Relaxed structures: BeCl2

In BeCl2, a fraction x of the Cl atoms was replaced by Br. Every composition used one cell of 6 atoms with 4 of these sites, and the atoms and the lattice relaxed.

BeCl2 (Ibam), relaxed in PBE+D3(BJ) (VASP):
{"group": "Ibam", "cell": {"a": 5.202, "b": 9.826, "c": 5.188}, "sites": [["Be", "4a", 0, 0, 0.25], ["Cl", "8j", 0.2113, 0.1122, 0]]}

BeCl2 (Ibam), relaxed in PBEsol+D3 (GPAW):
{"group": "Ibam", "cell": {"a": 5.028, "b": 9.517, "c": 5.168}, "sites": [["Be", "4a", 0, 0, 0.25], ["Cl", "8j", 0.2189, 0.116, 0]]}

Be2BrCl3 (Cm), relaxed in PBEsol+D3 (GPAW):
{"group": "Cm", "cell": {"a": 11.0, "b": 5.242, "c": 5.133, "beta": 117.16}, "sites": [["Be", "4b", 0.0018, 0.2465, 0.0058], ["Br", "2a", 0.3758, 0, 0.6457], ["Cl", "2a", 0.1141, 0.5, 0.3227], ["Cl", "2a", 0.115, 0, 0.9025], ["Cl", "2a", 0.3915, 0.5, 0.1175]]}

BeBrCl (Ima2), relaxed in PBE+D3(BJ) (VASP):
{"group": "Ima2", "cell": {"a": 5.337, "b": 5.428, "c": 10.12}, "sites": [["Be", "4a", 0, 0, 0.2536], ["Br", "4b", 0.25, 0.2299, 0.1344], ["Cl", "4b", 0.25, 0.6951, 0.862]]}

BeBrCl (Ima2), relaxed in PBEsol+D3 (GPAW):
{"group": "Ima2", "cell": {"a": 5.321, "b": 5.293, "c": 9.846}, "sites": [["Be", "4a", 0, 0, 0.2537], ["Br", "4b", 0.25, 0.7352, 0.6313], ["Cl", "4b", 0.25, 0.2013, 0.365]]}

Be2Br3Cl (Cm), relaxed in PBEsol+D3 (GPAW):
{"group": "Cm", "cell": {"a": 11.425, "b": 5.397, "c": 5.309, "beta": 117.5}, "sites": [["Be", "4b", 0.0018, 0.2459, 0.0058], ["Br", "2a", 0.1229, 0.5, 0.9043], ["Br", "2a", 0.3819, 0.5, 0.6529], ["Br", "2a", 0.3831, 0, 0.1149], ["Cl", "2a", 0.1084, 0, 0.3164]]}

BeBr2 (Ibam), relaxed in PBE+D3(BJ) (VASP):
{"group": "Ibam", "cell": {"a": 5.505, "b": 10.423, "c": 5.499}, "sites": [["Be", "4a", 0, 0, 0.25], ["Br", "8j", 0.2185, 0.1157, 0]]}

BeBr2 (Ibam), relaxed in PBEsol+D3 (GPAW):
{"group": "Ibam", "cell": {"a": 5.372, "b": 10.24, "c": 5.476}, "sites": [["Be", "4a", 0, 0, 0.25], ["Br", "8j", 0.224, 0.118, 0]]}
